Magnetic moments of Ni6MoO12 (R-3)

The starting structure is that of In6WO12 (R-3), with In replaced by Ni, and W replaced by Mo.

VASP relaxed the atoms and the lattice in PBE+U, with PBE PAW potentials (O, Ni_pv, Mo_pv), a 520 eV cutoff, Gaussian smearing of 0.05 eV, U = 6.2 eV on Ni d, U = 4.38 eV on Mo d and 4×4×4 k-points along the computed cell's own vectors. r2SCAN was run once at that geometry, with no U, from the same starting spins. The spins are collinear and spin–orbit coupling is left out, so no moment has an orbital part. An atom's moment is the part within a sphere round it, so the atoms' moments needn't add up to the cell's. In a test, such moments on V to Ni lay typically 0.2 to 0.4 μB from measured ordered moments. In a test, a search of spin orders like the one below ended with antiparallel spins for three in four known antiferromagnets, and with parallel ones for seven in eight ferromagnets.

Computing times, on virtual CPUs of a shared Intel Xeon server
Method | k-points | Work | Runs | Total CPU time
PBE+U (VASP) | 4×4×4 | 1 cell of 19 atoms, relaxed | 30 | 28 h
r2SCAN (VASP) | 4×4×4 | 1 cell of 19 atoms, fixed geometry | 1 | 31 min
A total includes any relaxation, mostly from another method's geometry, and further runs for band edges, spin states, other properties or references, whose cells and meshes can differ.

In a metal, r2SCAN tends to overstate moments. The PBE+U formation energy is against the pure elements, each relaxed by the same method but with no U on Ni or Mo. It includes the fitted corrections of Wang et al. (2021) that the Materials Project uses: −0.687 eV for each O, −2.541 eV for each Ni and −3.202 eV for each Mo. In a test on known compounds, such values lay typically 0.05 eV per atom from measured enthalpies, and over 0.18 in one case of ten. It doesn't show whether the crystal is stable against other compounds.

The crystal is trigonal (R-3). Its 19-atom cell in JSON:
{"lattice_angstrom": [[4.547, 2.6252, 2.7028], [-4.547, 2.6252, 2.7028], [0.0, -5.2504, 2.7028]], "species": ["O", "O", "O", "O", "O", "O", "O", "O", "O", "O", "O", "O", "Ni", "Ni", "Ni", "Ni", "Ni", "Ni", "Mo"], "fractional": [[0.4083, 0.595, 0.8205], [0.595, 0.8205, 0.4083], [0.8205, 0.4083, 0.595], [0.5917, 0.405, 0.1795], [0.405, 0.1795, 0.5917], [0.1795, 0.5917, 0.405], [0.9568, 0.1206, 0.3089], [0.6911, 0.0432, 0.8794], [0.8794, 0.6911, 0.0432], [0.0432, 0.8794, 0.6911], [0.3089, 0.9568, 0.1206], [0.1206, 0.3089, 0.9568], [0.146, 0.3401, 0.5974], [0.3401, 0.5974, 0.146], [0.5974, 0.146, 0.3401], [0.854, 0.6599, 0.4026], [0.6599, 0.4026, 0.854], [0.4026, 0.854, 0.6599], [0.0, 0.0, 0.0]]}

Spin moments in μB, in the same order of atoms:
PBE+U: −0.28 −0.28 −0.28 −0.28 −0.28 −0.28 −0.22 −0.22 −0.22 −0.22 −0.22 −0.22 1.51 1.51 1.51 1.51 1.51 1.51 0.31
r2SCAN: −0.03 −0.03 −0.03 −0.03 −0.03 −0.03 −0.08 −0.08 −0.08 −0.08 −0.08 −0.08 1.07 1.07 1.07 1.07 1.07 1.07 0.19

Property | Method and value
Net spin moment of the 19-atom cell | PBE+U gives 6.00 μB, r2SCAN gives 6.00 μB
Formation energy | PBE+U gives −1.042 eV/atom
Volume | PBE+U gives 10.19 Å³ per atom

In PBE+U the state given has parallel spins, and no gap or one of under 0.1 eV. Its spins started with sizes of 1 μB on Ni and 1 μB on Mo. The crystal was first relaxed from a start with parallel spins, and two other patterns of signs were then tried at that geometry. The first state is the one given. The nearest other had antiparallel spins that cancel, and lay 102 meV per atom of Ni above it. An order that wasn't tried may lie lower. The same was done from high starting moments on Ni, which ended 53 meV per atom higher, with up to 2.1 μB on Ni. The relaxation kept the symmetry of the atoms and their starting spins. Any distortions of under 0.02 Å were then averaged out.